PbHg6Te7 (R3m)

This crystal was built from PbCd6S7 (R3m; itself made from CdS by substitution) by replacing Cd by Hg, then replacing S by Te.

PBE: plane-wave DFT (VASP), gave the structure
MACE-MPA-0: machine-learned potential, relaxed for itself
r2SCAN+D3(BJ): meta-GGA DFT (VASP), relaxed for itself

Computing times, on virtual CPUs of a shared server
Method | k-points | One run
PBE (VASP) | 6×6×6 | 3.2 min on 6 CPUs
r2SCAN+D3(BJ) (VASP) | 6×6×6 | 16 min on 16 CPUs
MACE-MPA-0 | n/a | under 1 s on 1 CPU
One run is the wall time to compute the 14-atom cell from scratch, at fixed geometry with those k-points, plus any analysis of its bands, orbitals and charges, which differs between methods.

A machine-learned potential finds that this structure, once disturbed, distorts and gains at least 22 meV per atom.

data_PbHg6Te7
_symmetry_space_group_name_H-M 'R3m'
_symmetry_Int_Tables_number 160
_cell_length_a 4.721
_cell_length_b 4.721
_cell_length_c 83.667
_cell_angle_alpha 90
_cell_angle_beta 90
_cell_angle_gamma 120
loop_
_atom_site_label
_atom_site_fract_x
_atom_site_fract_y
_atom_site_fract_z
Te1 0 0 0.9661
Te2 0 0 0.2536
Te3 0 0 0.541
Te4 0 0 0.8165
Te5 0 0 0.1037
Te6 0 0 0.3912
Te7 0 0 0.6787
Hg1 0 0 0.0009
Hg2 0 0 0.2883
Hg3 0 0 0.5761
Hg4 0 0 0.1383
Hg5 0 0 0.4259
Hg6 0 0 0.7133
Pb1 0 0 0.8565

Hg has 4 Te at 2.87 to 2.94 Å.

At 0 K, MACE-MPA-0 finds a vibration that is very soft or unstable.

Formation energy (eV/atom): PBE gives −0.163, MACE-MPA-0 gives −0.192
Volume per atom (Å³): PBE gives 38.45, MACE-MPA-0 gives 38.64, r2SCAN+D3(BJ) gives 36.48

It has no band gap in PBE.